LaY2Ag3 (P4/mmm)

LaY2Ag3 was derived from LaSc2Ag3 (P4/mmm) by replacing Sc by Y.

How was it computed?
r2SCAN: meta-GGA DFT (our DFT code), gave the structure
HSE06: hybrid DFT (our DFT code), relaxed for itself

Computing times, on virtual CPUs of a shared AMD EPYC server
Method | k-points | One run
r2SCAN (our DFT code) | 12×12×4 | 83 s on 1 CPU
MS0 (VASP) | 12×12×4 | not given
r2SCAN+D3(BJ) (our DFT code) | 12×12×4 | 45 s on 1 CPU
HSE12s (our DFT code) | 10×10×3 | 39 s on 6 CPUs
HSE06 (our DFT code) | 10×10×3 | 56 s on 6 CPUs
One run is the wall time to compute the 6-atom cell from scratch, at fixed geometry with those k-points, plus any analysis of its bands, orbitals and charges, which differs between methods.

The plasma energy is the unscreened one, from the bands' slopes on the Fermi surface, which was sampled on a fine grid of its own, and not on the k-mesh. It is not the plasmon's energy, which is shifted by transitions between bands. Among metals that have been measured, Drude fits to optical data mostly come within 10% of such values for simple and noble metals. They are up to about 40% lower for transition metals and their compounds, and lower still for strongly correlated ones. The mean over directions is a root mean square. The product ρλ of resistivity and mean free path follows from the Fermi surface alone, which was sampled on a fine grid of its own, and not on the k-mesh. It assumes one mean free path λ for all electrons, and gives neither ρ nor λ by itself. The smaller it is, the less resistivity a thin film's or wire's surfaces add. As a guide to real films it is rough: among metals that have been measured, fits to resistivity against thickness match it for some, and are larger for most, at times tenfold. The mean over directions is a harmonic one, and can be far from the value in any one direction: here the values in the basal plane and along c differ by a factor of up to 1.6. HSE06 tends to make a metal's bands too wide and its moments too large, so a GGA is often nearer to measurement.

What does the calculation predict?
Method | Formation energy (eV/atom) | Volume per atom (Å³) | Drude plasma energy (mean over directions), in eV | Resistivity times mean free path, ρλ (mean over directions), in 10⁻¹⁶ Ω m²
r2SCAN | −0.315 | 25.03 | 4.64 | 12.9
HSE06 | −0.323 | 25.53 | n/a | n/a

It has no band gap in r2SCAN, and the states at the Fermi level are mainly Y d and La d. It has none in HSE12s or HSE06 either. LDA in the program VASP disagrees on the volume per atom, giving 23.18 Å³.

What is known of its stability?
At 0 K, PBEsol in our DFT code finds no imaginary vibration in a supercell of 192 atoms.

Where are the atoms?
data_LaY2Ag3
_symmetry_space_group_name_H-M 'P4/mmm'
_symmetry_Int_Tables_number 123
_cell_length_a 3.671
_cell_length_b 3.671
_cell_length_c 11.144
_cell_angle_alpha 90
_cell_angle_beta 90
_cell_angle_gamma 90
loop_
_atom_site_label
_atom_site_fract_x
_atom_site_fract_y
_atom_site_fract_z
Y1 0 0 0.3392
Ag1 0.5 0.5 0.5
Ag2 0.5 0.5 0.1882
La1 0 0 0